Cubic NbFe4Co from first principles

The starting structure is a calculated one from the Alexandria database (agm002336281).

The geometry is from PBEsol (420 eV cutoff) under symmetry constraints. Values from the hybrid HSE06, the machine-learned potential PET-OMat-S and r2SCAN follow a separate relaxation.

Computing times, on virtual CPUs of a shared Intel Xeon server
Method | k-points | One run
PBEsol | 10×10×10 | 83 s on 1 CPU
r2SCAN | 10×10×10 | 96 s on 1 CPU
HSE06 | 8×8×8 | 66 s on 12 CPUs
PET-OMat-S | n/a | under 1 s on 1 CPU
PBEsol+DMFT (w2dynamics) | 16×16×16 | not given
One run is the wall time to compute the 6-atom cell from scratch, at fixed geometry with those k-points, plus any analysis of its bands, orbitals and charges, which differs between methods. DMFT's k-points and times are for primitive cells, which can have fewer atoms, and one run covers its bands and all the iterations of its loop.

HSE06 tends to make a metal's bands too wide and its moments too large, so a GGA is often nearer to measurement. The density of states is a broadened average over interpolated bands, and can be 20% or more from the value at the Fermi level itself. The spins were started parallel, and another order may lie lower.

The crystal is cubic (F-43m). Its primitive cell in extended XYZ format, in Å:
6
Lattice="0 3.2787 3.2787 3.2787 0 3.2787 3.2787 3.2787 0" pbc="T T T"
Fe 4.096 2.461 4.096
Fe 4.096 4.096 2.461
Fe 2.461 2.461 2.461
Fe 2.461 4.096 4.096
Co 4.918 4.918 4.918
Nb 0 0 0

Property | Method and value
Formation energy (eV/atom) | PBEsol gives −0.074, PET-OMat-S gives −0.047
Spin moment per atom (μB) | PBEsol gives 1.23, HSE06 gives 1.93, r2SCAN gives 1.65
Volume per atom (Å³) | PBEsol gives 11.75, PET-OMat-S gives 12.28
Bulk modulus (GPa) | PBEsol gives 222, PET-OMat-S gives 178
Density of states at E_F (states/eV per atom) | PBEsol gives 1.18, HSE06 gives 0.55, r2SCAN gives 1.03
Shear modulus (GPa) | PBEsol gives 111, PET-OMat-S gives 82
Debye temperature from elasticity (K) | PBEsol gives 518, PET-OMat-S gives 449
Highest phonon at Γ (cm⁻¹) | PBEsol gives 426, PET-OMat-S gives 400

It has no band gap in PBEsol, and the states at the Fermi level are mainly Fe d and Co d. It has none in HSE06 either. Dynamical mean-field theory (PBEsol+DMFT in w2dynamics; U = 7.3 eV and J = 0.88 eV on Co d; U = 6.6 eV and J = 0.82 eV on Fe d; U = 3 eV and J = 0.48 eV on Nb d) describes the paramagnet at 600 K. Such results depend on U and J. The paramagnet is a metal whose quasiparticles are damped, so its mass enhancement is rough. It has a mass enhancement of 2.5 and unscreened d moments of up to 1.0 μB.

At 0 K, PBEsol finds no imaginary vibration at the zone centre, though r2SCAN finds it unstable, with imaginary vibration at the zone centre (down to 170i cm⁻¹).